Tetragonal Mg2GaO4 from first principles

Mg2GaO4 was modelled from Ca2AlO4 (I4/mmm) by replacing Ca by Mg, then replacing Al by Ga.

How was it computed?
Structure relaxed by r2SCAN in the program VASP. Also run on that structure: RPA@r2SCAN (VASP). Relaxed separately: the machine-learned potential MACE-MPA-0 and optPBE-vdW (VASP).

Computing times, on virtual CPUs of a shared Intel Xeon server
Method | k-points | One run
r2SCAN (VASP) | 11×11×11 | 4.7 min on 1 CPU
optPBE-vdW (VASP) | 11×11×11 | 2.4 min on 1 CPU
RPA@r2SCAN (VASP) | n/a | 32 min on 16 CPUs
MACE-MPA-0 | n/a | under 1 s on 1 CPU
One run is the wall time to compute the 7-atom cell from scratch, at fixed geometry with those k-points, plus any analysis of its bands, orbitals and charges, which differs between methods. The RPA's time for a cell covers about twenty starts of its program, on the primitive cell and several k-meshes, which count as one run.

A machine-learned potential finds that this structure, once disturbed, distorts and gains at least 275 meV per atom. The RPA's numerical error is about 5 meV per atom in a crystal with a clear gap and 15 in one without, or at times three times that, so it doesn't resolve smaller differences. optPBE-vdW is a nonlocal van der Waals functional whose exchange was fitted to molecular dimers. The density of states is a broadened average over interpolated bands, and can be 20% or more from the value at the Fermi level itself.

What does the calculation predict?
Property | r2SCAN | RPA@r2SCAN | MACE-MPA-0 | optPBE-vdW
Formation energy (eV/atom) | −1.943 | −1.950 | −1.872 | n/a
Volume per atom (Å³) | 10.74 | n/a | 11.18 | 11.12
Density of states at E_F (states/eV per atom) | 0.67 | n/a | n/a | 0.72

It has no band gap in r2SCAN, and the states at the Fermi level are mainly O p.

What is known of its stability?
At 0 K, MACE-MPA-0 finds it unstable, with imaginary vibration at the zone centre (down to 212i cm⁻¹).

Where are the atoms?
The crystal is tetragonal (I4/mmm). Its primitive cell in extended XYZ format, in Å:
7
Lattice="0 -3.7788 0 -3.7788 0 0 1.8894 -1.8894 -5.2669" pbc="T T T"
O 0 -1.889 0
O -1.889 0 0
O -1.889 -1.889 -3.323
O 0 -3.779 -1.944
Ga 0 0 0
Mg -1.889 -1.889 -1.426
Mg 0 -3.779 -3.841